Trigonal IrPt6Ag3 from first principles

IrPt6Ag3 was modelled from RuCo6Ag3 (P3m1; itself made from Co by substitution) by replacing Co by Pt, then replacing Ru by Ir.

Structure relaxed by r2SCAN in our DFT code. Relaxed separately: the hybrid HSE06 (our DFT code), PBEsol (our DFT code) and the machine-learned potential MACE-MPA-0.

Computing times, on virtual CPUs of a shared AMD EPYC server
Method | k-points | One run
r2SCAN (our DFT code) | 13×13×1 | 73 s on 1 CPU
r2SCAN (VASP) | 13×13×1 | not given
PBEsol (our DFT code) | 13×13×1 | 40 s on 1 CPU
r2SCAN (our DFT code, second run) | 13×13×1 | 43 s on 1 CPU
TM (VASP) | 13×13×1 | not given
HSE06 (our DFT code) | 12×12×1 | 2 min on 6 CPUs
HSE12 (our DFT code) | 12×12×1 | 2.4 min on 6 CPUs
MACE-MPA-0 | n/a | under 1 s on 1 CPU
One run is the wall time to compute the 10-atom cell from scratch, at fixed geometry with those k-points, plus any analysis of its bands, orbitals and charges, which differs between methods.

HSE06 tends to make a metal's bands too wide and its moments too large, so a GGA is often nearer to measurement. The density of states is a broadened average over interpolated bands, and can be 20% or more from the value at the Fermi level itself.

Trigonal, P3m1 (No. 156), with a = 2.763 Å, c = 23.703 Å
Pt 1c (2/3, 1/3, 0.1569), 1c (2/3, 1/3, 0.3463), 1b (1/3, 2/3, 0.4458), 1c (2/3, 1/3, 0.5461), 1c (2/3, 1/3, 0.7490), 1b (1/3, 2/3, 0.8504)
Ir 1b (1/3, 2/3, 0.2522)
Ag 1b (1/3, 2/3, 0.0543), 1b (1/3, 2/3, 0.6476), 1c (2/3, 1/3, 0.9515)

Property | r2SCAN | HSE06 | PBEsol | MACE-MPA-0
Formation energy (eV/atom) | 0.044 | 0.046 | 0.052 | 0.046
Volume per atom (Å³) | 15.67 | 15.59 | 15.34 | 16.12
Bulk modulus (GPa) | n/a | n/a | n/a | 181
Density of states at E_F (states/eV per atom) | 0.95 | 0.66 | 1.04 | n/a

It has no band gap in r2SCAN, and the states at the Fermi level are mainly Pt d. It has none in HSE06 or HSE12 either. With 17×17×2 k-points in place of 13×13×1, r2SCAN gives a density of states at E_F of 1.03 states/eV per atom.

At 0 K, MACE-MPA-0 finds no imaginary vibration in a supercell of 40 atoms. In r2SCAN it is unstable against its elements.